Relaxed structures: Sn2SiGe3

One point defect at a time was put into Sn2SiGe3: Ge-on-Si antisite; Sn interstitial. The perfect cell has 24 atoms. Its lattice was held, and the atoms relaxed.

A neutral Ge-on-Si antisite in Sn2SiGe3 (P3m1), 24-atom cell, relaxed in PBEsol (GPAW):
{"group": "P3m1", "cell": {"a": 8.376, "c": 10.289}, "sites": [["Ge", "1a", 0, 0, 0.0948], ["Ge", "1a", 0, 0, 0.3332], ["Ge", "1b", "1/3", "2/3", 0.4011], ["Ge", "1c", "2/3", "1/3", 0.7537], ["Ge", "3d", 0.0004, 0.5002, 0.0993], ["Ge", "3d", 0.1669, 0.3338, 0.7504], ["Ge", "3d", 0.3383, 0.1692, 0.4025], ["Si", "3d", 0.5, 0, 0.3325], ["Sn", "1b", "1/3", "2/3", 0.658], ["Sn", "1c", "2/3", "1/3", 0.0085], ["Sn", "3d", 0.1671, 0.3342, 0.0057], ["Sn", "3d", 0.3346, 0.1673, 0.6597]]}

A neutral Sn interstitial in Sn2SiGe3 (P3m1), 24-atom cell, relaxed in PBEsol (GPAW):
25
Lattice="-4.1881 7.254 0 -4.1881 -7.254 0 0 0 10.2887" pbc="T T T"
Sn -2.206 3.582 0
Sn -2.184 -3.693 0.11
Sn -0.023 0.022 0.111
Ge -4.303 -2.433 0.894
Ge -2.182 1.165 0.96
Ge -4.273 4.827 0.968
Ge -6.31 1.173 1.096
Si -4.433 -2.407 3.254
Si -2.253 1.077 3.337
Si -4.046 4.734 3.344
Si -6.456 1.286 3.468
Ge -4.501 -4.795 3.904
Ge -6.327 -1.137 4.093
Ge -4.25 2.331 4.063
Sn -2.268 -2.799 4.579
Ge -0.77 -0.394 4.591
Sn -4.26 -4.831 6.603
Sn -6.368 -1.283 6.731
Sn -4.296 2.467 6.702
Sn -2.127 -1.125 6.989
Ge -4.343 0.053 7.656
Ge -2.157 3.555 7.676
Ge -4.144 -7.178 7.782
Ge -2.205 -3.643 7.764
Sn -4.277 -0.009 10.275
